Relaxed structures: LiAgP2S6

Biaxial strain was applied to LiAgP2S6 in the (010) plane. Positive strain is tensile. Indices refer to the conventional cell of the ordered crystal (C2). The atoms and the rest of the lattice relaxed, so that the only stress is the imposed one.

LiAgP2S6 (C2), -0.5% biaxial strain in the (010) plane, relaxed in PBEsol (GPAW):
{"group": "C2", "cell": {"a": 11.025, "b": 6.862, "c": 6.573, "beta": 126.02}, "sites": [["Ag", "2a", 0, 0.7316, 0], ["Li", "2a", 0, 0.2653, 0], ["P", "4c", 0.1558, 0.5002, 0.5872], ["S", "2b", 0, 0.2713, 0.5], ["S", "2b", 0, 0.7287, 0.5], ["S", "4c", 0.1776, 0.0018, 0.0455], ["S", "4c", 0.2068, 0.4995, 0.3374]]}

LiAgP2S6 (C2), -1% biaxial strain in the (010) plane, relaxed in PBEsol (GPAW):
{"group": "C2", "cell": {"a": 10.97, "b": 6.898, "c": 6.54, "beta": 126.02}, "sites": [["Ag", "2a", 0, 0.731, 0], ["Li", "2a", 0, 0.266, 0], ["P", "4c", 0.1564, 0.5002, 0.5879], ["S", "2b", 0, 0.2723, 0.5], ["S", "2b", 0, 0.7276, 0.5], ["S", "4c", 0.1765, 0.0019, 0.043], ["S", "4c", 0.2081, 0.4994, 0.3373]]}

LiAgP2S6 (C2), -1.5% biaxial strain in the (010) plane, relaxed in PBEsol (GPAW):
{"group": "C2", "cell": {"a": 10.914, "b": 6.939, "c": 6.507, "beta": 126.02}, "sites": [["Ag", "2a", 0, 0.7304, 0], ["Li", "2a", 0, 0.2666, 0], ["P", "4c", 0.1571, 0.5002, 0.5887], ["S", "2b", 0, 0.2735, 0.5], ["S", "2b", 0, 0.7264, 0.5], ["S", "4c", 0.1753, 0.0019, 0.0404], ["S", "4c", 0.2093, 0.4993, 0.3371]]}

LiAgP2S6 (C2), -1.5% biaxial strain in the (010) plane, other dimensions held, relaxed in PBEsol (GPAW):
{"group": "C2", "cell": {"a": 10.914, "b": 6.828, "c": 6.507, "beta": 126.02}, "sites": [["Ag", "2a", 0, 0.7296, 0], ["Li", "2a", 0, 0.2666, 0], ["P", "4c", 0.1572, 0.5004, 0.5898], ["S", "2b", 0, 0.2702, 0.5], ["S", "2b", 0, 0.73, 0.5], ["S", "4c", 0.176, 0.0025, 0.0389], ["S", "4c", 0.2104, 0.4989, 0.3393]]}
